Relaxed structures: Hf5Pd3

Films of Hf5Pd3 with (110) faces were cut to different thicknesses. Each has the bulk's composition, and bare surfaces. The in-plane lattice was held at the bulk's, and all atoms relaxed.

The (110) surface of Hf5Pd3 (P4/mmm), 4.6 Å film, relaxed in r2SCAN:
16
Lattice="14.3134 0 0 0 4.6187 0 0 0 15.2857" pbc="T T F"
Hf 0 2.309 6.457
Pd 7.157 2.309 6.471
Hf 5.552 0 6.619
Hf 8.761 0 6.619
Hf 3.419 2.309 6.638
Hf 10.894 2.309 6.638
Pd 1.604 0 6.711
Pd 12.709 0 6.711
Hf 3.419 0 8.647
Hf 10.894 0 8.647
Pd 1.604 2.309 8.574
Pd 12.709 2.309 8.574
Hf 5.552 2.309 8.666
Hf 8.761 2.309 8.666
Hf 0 0 8.828
Pd 7.157 0 8.815

The (110) surface of Hf5Pd3 (P4/mmm), 4.6 Å film, relaxed in PBEsol:
16
Lattice="14.2421 0 0 0 4.571 0 0 0 15.2857" pbc="T T F"
Hf 0 2.286 6.433
Pd 7.121 2.286 6.358
Hf 5.56 0 6.649
Hf 8.682 0 6.649
Hf 3.429 2.286 6.643
Hf 10.813 2.286 6.643
Pd 1.568 0 6.73
Pd 12.674 0 6.73
Hf 3.429 0 8.643
Hf 10.813 0 8.643
Pd 1.568 2.286 8.556
Hf 5.56 2.286 8.637
Hf 8.682 2.286 8.637
Pd 12.674 2.286 8.556
Hf 0 0 8.853
Pd 7.121 0 8.927

The (110) surface of Hf5Pd3 (P4/mmm), 6.9 Å film, relaxed in r2SCAN:
24
Lattice="14.3134 0 0 0 4.6187 0 0 0 17.5715" pbc="T T F"
Hf 0 2.309 6.317
Hf 5.531 0 6.53
Hf 8.782 0 6.53
Pd 1.614 0 6.621
Pd 12.7 0 6.621
Pd 7.157 2.309 6.562
Hf 3.257 2.309 6.72
Hf 11.057 2.309 6.72
Hf 0 0 8.786
Hf 3.506 0 8.786
Pd 7.157 0 8.786
Hf 10.808 0 8.786
Pd 1.447 2.309 8.786
Hf 5.463 2.309 8.786
Hf 8.85 2.309 8.786
Pd 12.866 2.309 8.786
Hf 3.257 2.309 10.852
Hf 11.057 2.309 10.852
Pd 1.614 0 10.95
Hf 5.531 0 11.041
Hf 8.782 0 11.041
Pd 12.7 0 10.95
Pd 7.157 2.309 11.009
Hf 0 2.309 11.255

The (110) surface of Hf5Pd3 (P4/mmm), 6.9 Å film, relaxed in PBEsol:
24
Lattice="14.2421 0 0 0 4.571 0 0 0 17.5715" pbc="T T F"
Hf 0 2.286 6.337
Hf 5.503 0 6.538
Hf 8.74 0 6.538
Pd 1.612 0 6.634
Pd 12.63 0 6.634
Pd 7.121 2.286 6.577
Hf 3.242 2.286 6.721
Hf 11 2.286 6.721
Hf 0 0 8.786
Hf 3.486 0 8.786
Pd 7.121 0 8.786
Hf 10.756 0 8.786
Pd 1.445 2.286 8.786
Hf 5.432 2.286 8.786
Hf 8.81 2.286 8.786
Pd 12.797 2.286 8.786
Pd 1.612 0 10.937
Pd 12.63 0 10.937
Hf 3.242 2.286 10.85
Hf 11 2.286 10.85
Hf 5.503 0 11.033
Hf 8.74 0 11.033
Pd 7.121 2.286 10.994
Hf 0 2.286 11.235

The (110) surface of Hf5Pd3 (P4/mmm), 9.1 Å film, relaxed in r2SCAN:
32
Lattice="14.3134 0 0 0 4.6187 0 0 0 19.8572" pbc="T T F"
Hf 0 2.309 6.239
Pd 1.627 0 6.572
Hf 5.509 0 6.6
Hf 8.805 0 6.6
Pd 12.686 0 6.572
Hf 3.29 2.309 6.591
Pd 7.157 2.309 6.592
Hf 11.023 2.309 6.591
Pd 1.459 2.309 8.514
Pd 12.854 2.309 8.514
Hf 0 0 8.772
Hf 3.407 0 8.778
Pd 7.157 0 8.756
Hf 10.906 0 8.778
Hf 5.401 2.309 8.758
Hf 8.913 2.309 8.758
Hf 5.401 0 11.099
Hf 8.913 0 11.099
Hf 0 2.309 11.086
Hf 3.407 2.309 11.08
Pd 7.157 2.309 11.101
Hf 10.906 2.309 11.08
Pd 1.459 0 11.343
Pd 12.854 0 11.343
Hf 3.29 0 13.266
Pd 7.157 0 13.266
Hf 11.023 0 13.266
Pd 1.627 2.309 13.285
Hf 5.509 2.309 13.257
Hf 8.805 2.309 13.257
Pd 12.686 2.309 13.285
Hf 0 0 13.618

The (110) surface of Hf5Pd3 (P4/mmm), 9.1 Å film, relaxed in PBEsol:
32
Lattice="14.2421 0 0 0 4.571 0 0 0 19.8572" pbc="T T F"
Hf 0 2.286 6.255
Pd 1.613 0 6.597
Hf 5.486 0 6.618
Hf 8.756 0 6.618
Pd 12.629 0 6.597
Hf 3.281 2.286 6.608
Pd 7.121 2.286 6.608
Hf 10.961 2.286 6.608
Pd 1.457 2.286 8.527
Pd 12.785 2.286 8.527
Hf 0 0 8.787
Hf 3.392 0 8.784
Pd 7.121 0 8.783
Hf 10.85 0 8.784
Hf 5.374 2.286 8.764
Hf 8.868 2.286 8.764
Hf 5.374 0 11.093
Hf 8.868 0 11.093
Hf 0 2.286 11.071
Hf 3.392 2.286 11.073
Pd 7.121 2.286 11.074
Hf 10.85 2.286 11.073
Pd 1.457 0 11.331
Pd 12.785 0 11.331
Hf 3.281 0 13.249
Pd 7.121 0 13.249
Hf 10.961 0 13.249
Hf 5.486 2.286 13.239
Hf 8.756 2.286 13.239
Pd 1.613 2.286 13.26
Pd 12.629 2.286 13.26
Hf 0 0 13.603

The (110) surface of Hf5Pd3 (P4/mmm), 11.4 Å film, relaxed in r2SCAN:
40
Lattice="14.3134 0 0 0 4.6187 0 0 0 22.1429" pbc="T T F"
Hf 0 2.309 6.263
Pd 1.62 0 6.578
Hf 5.512 0 6.573
Hf 8.801 0 6.573
Pd 12.693 0 6.578
Hf 3.277 2.309 6.605
Pd 7.157 2.309 6.577
Hf 11.036 2.309 6.605
Pd 1.474 2.309 8.619
Pd 12.839 2.309 8.619
Hf 0 0 8.734
Pd 7.157 0 8.711
Hf 3.432 0 8.768
Hf 10.881 0 8.768
Hf 5.414 2.309 8.767
Hf 8.899 2.309 8.767
Pd 1.631 0 11.071
Hf 5.43 0 11.071
Hf 8.883 0 11.071
Pd 12.683 0 11.071
Hf 0 2.309 11.071
Hf 3.399 2.309 11.071
Pd 7.157 2.309 11.071
Hf 10.914 2.309 11.071
Hf 0 0 13.409
Hf 3.432 0 13.375
Pd 7.157 0 13.432
Hf 10.881 0 13.375
Hf 5.414 2.309 13.376
Hf 8.899 2.309 13.376
Pd 1.474 2.309 13.524
Pd 12.839 2.309 13.524
Hf 3.277 2.309 15.538
Hf 11.036 2.309 15.538
Pd 1.62 0 15.565
Hf 5.512 0 15.57
Hf 8.801 0 15.57
Pd 12.693 0 15.565
Pd 7.157 2.309 15.566
Hf 0 2.309 15.88

The (110) surface of Hf5Pd3 (P4/mmm), 11.4 Å film, relaxed in PBEsol:
40
Lattice="14.2421 0 0 0 4.571 0 0 0 22.1429" pbc="T T F"
Hf 0 2.286 6.362
Hf 5.498 0 6.584
Hf 8.744 0 6.584
Hf 3.267 2.286 6.634
Pd 7.121 2.286 6.574
Hf 10.975 2.286 6.634
Pd 1.592 0 6.657
Pd 12.65 0 6.657
Pd 7.121 0 8.739
Pd 1.498 2.286 8.662
Pd 12.744 2.286 8.662
Hf 3.431 0 8.766
Hf 10.811 0 8.766
Hf 5.4 2.286 8.768
Hf 8.842 2.286 8.768
Hf 0 0 8.869
Pd 1.825 0 11.071
Hf 5.403 0 11.071
Hf 8.839 0 11.071
Pd 12.417 0 11.071
Hf 0 2.286 11.071
Hf 3.398 2.286 11.071
Pd 7.121 2.286 11.071
Hf 10.844 2.286 11.071
Hf 0 0 13.274
Hf 3.431 0 13.377
Pd 7.121 0 13.404
Hf 10.811 0 13.377
Hf 5.4 2.286 13.375
Hf 8.842 2.286 13.375
Pd 1.498 2.286 13.481
Pd 12.744 2.286 13.481
Pd 1.592 0 15.486
Pd 12.65 0 15.486
Hf 3.267 2.286 15.509
Hf 10.975 2.286 15.509
Hf 5.498 0 15.559
Hf 8.744 0 15.559
Pd 7.121 2.286 15.569
Hf 0 2.286 15.781
